Relaxed structures: TiV3O8

One point defect at a time was put into TiV3O8: V vacancy (11-fold site); Ti-on-V antisite (6-fold site). The perfect cell has 36 atoms. Its lattice was held, and the atoms relaxed.

TiV3O8 (Cm), spin-polarized, relaxed in PBE:
{"group": "Cm", "cell": {"a": 12.14, "b": 3.715, "c": 6.485, "beta": 107.11}, "sites": [["O", "2a", 0.0592, 0.5, 0.3677], ["O", "2a", 0.1321, 0.5, 0.0114], ["O", "2a", 0.1407, 0, 0.712], ["O", "2a", 0.234, 0, 0.3446], ["O", "2a", 0.2681, 0.5, 0.6581], ["O", "2a", 0.3593, 0.5, 0.2927], ["O", "2a", 0.3649, 0, 0.994], ["O", "2a", 0.4405, 0, 0.6277], ["Ti", "2a", 0.0999, 0.5, 0.6987], ["V", "2a", 0.1959, 0.5, 0.2789], ["V", "2a", 0.3063, 0, 0.7209], ["V", "2a", 0.3991, 0, 0.2931]]}

A neutral V vacancy (11-fold site) in TiV3O8 (Cm), 36-atom cell, spin-polarized, relaxed in PBE (doubtful: the result may have an error that comes from the set-up or the analysis):
35
Lattice="1.8899 -3.7151 -6.204 -4.18 1.8576 -6.1866 6.0699 5.5727 -0.0174" pbc="T T T"
V -0.516 -0.046 -10.699
O 1.436 -0.011 -10.534
Ti 1.971 1.85 -10.494
O -0.135 1.846 -10.273
O 3.804 1.833 -10.115
O -2.189 0.027 -10.022
O 1.843 1.8 -8.468
O -0.374 0.172 -8.161
V 3.794 1.962 -8.052
O 3.804 3.711 -8.052
V -2.309 -0.064 -7.99
O -1.916 1.997 -7.961
V 0.096 1.829 -7.904
O 0.417 -1.857 -6.217
O 3.634 1.819 -6.19
O 0.322 1.968 -6.246
O 0.228 5.49 -6.249
O 3.455 -1.819 -6.129
O 3.566 5.559 -6.149
Ti 6.218 3.718 -4.636
V 3.78 1.862 -4.498
V 3.738 5.564 -4.462
O -0.396 0.054 -4.364
O 5.727 1.803 -4.399
Ti 0.059 1.856 -4.299
O 4.036 3.688 -4.253
O -2.076 1.879 -4.224
O 1.94 1.85 -3.959
O 0.124 1.856 -2.305
O 3.96 1.894 -2.259
O 6.021 3.792 -2.152
O 3.784 5.37 -2.195
V 1.751 1.892 -1.974
O 2.172 3.591 -1.805
V 4.341 3.705 -1.737

A neutral Ti-on-V antisite (6-fold site) in TiV3O8 (Cm), 36-atom cell, spin-polarized, relaxed in PBE:
36
Lattice="1.8899 -3.7151 -6.204 -4.18 1.8576 -6.1866 6.0699 5.5727 -0.0174" pbc="T T T"
V -0.455 0.005 -10.675
O 1.505 0.005 -10.612
Ti 2.005 1.861 -10.517
O -0.122 1.855 -10.222
O -2.269 0.005 -10.065
O 3.795 1.85 -10.097
O 1.88 1.847 -8.47
O 5.783 1.857 -8.358
O -0.3 -0.006 -8.315
V -2.411 -0.008 -8.006
O -1.928 1.856 -7.981
V 3.671 1.863 -8.025
O 4.141 3.712 -8.003
V 0.009 -1.859 -7.939
V 0.041 1.85 -7.944
O 0.307 -1.869 -6.274
O 0.3 1.881 -6.284
O 0.314 5.562 -6.272
O 3.538 1.848 -6.163
O 3.51 5.569 -6.161
O 3.454 -1.844 -6.129
V 3.748 1.862 -4.479
V 3.725 5.563 -4.48
O -0.355 0.002 -4.425
O 5.729 1.85 -4.426
Ti 0.086 1.852 -4.351
Ti 6.199 3.717 -4.371
O 4.057 3.717 -4.098
O -2.017 1.858 -4.047
O 1.893 1.86 -3.925
O -0.022 1.864 -2.305
O 6.05 3.718 -2.296
O 3.885 1.865 -2.189
Ti 1.788 1.86 -1.901
O 2.267 3.721 -1.803
V 4.236 3.723 -1.736
